Relaxed structures: CoCu2

Films of CoCu2 with (11-20) faces were cut to different thicknesses. Each has the bulk's composition, and bare surfaces. Indices refer to the conventional cell of the ordered crystal (P-3m1). On the cubic axes of the simpler crystal in which Co and Cu aren't told apart, (11-20) is of the type {110}. The in-plane lattice was held at the bulk's, and all atoms relaxed.

The (11-20) surface of CoCu2 (P-3m1), 3.7 Å film, spin-polarized, relaxed in PBEsol (GPAW):
9
Lattice="6.2238 0 0 0 4.2993 0 0 0 15.4763" pbc="T T F"
Cu 2.04 0.725 6.514
Cu 4.184 3.574 6.514
Co 0 2.15 6.665
Co 0 0 7.738
Cu 4.106 1.398 7.738
Cu 2.118 2.901 7.738
Co 0 2.15 8.811
Cu 2.04 0.725 8.963
Cu 4.184 3.574 8.963

The (11-20) surface of CoCu2 (P-3m1), 5.0 Å film, spin-polarized, relaxed in PBEsol (GPAW):
12
Lattice="6.2238 0 0 0 4.2993 0 0 0 16.7145" pbc="T T F"
Cu 2.049 0.732 6.525
Cu 4.175 3.567 6.525
Co 0 2.15 6.721
Co 0 0 7.695
Cu 4.129 1.396 7.673
Cu 2.095 2.903 7.673
Cu 2.095 0.754 9.041
Co 0 2.15 9.02
Cu 4.129 3.546 9.041
Co 0 0 9.993
Cu 4.175 1.418 10.19
Cu 2.049 2.882 10.19

The (11-20) surface of CoCu2 (P-3m1), 6.2 Å film, spin-polarized, relaxed in PBEsol (GPAW):
15
Lattice="6.2238 0 0 0 4.2993 0 0 0 17.9527" pbc="T T F"
Cu 2.04 0.722 6.501
Cu 4.184 3.577 6.501
Co 0 2.15 6.704
Co 0 0 7.734
Cu 4.124 1.404 7.676
Cu 2.099 2.895 7.676
Cu 2.065 0.74 8.976
Co 0 2.15 8.976
Cu 4.159 3.559 8.976
Co 0 0 10.219
Cu 4.124 1.404 10.277
Cu 2.099 2.895 10.277
Co 0 2.15 11.249
Cu 2.04 0.722 11.451
Cu 4.184 3.577 11.451
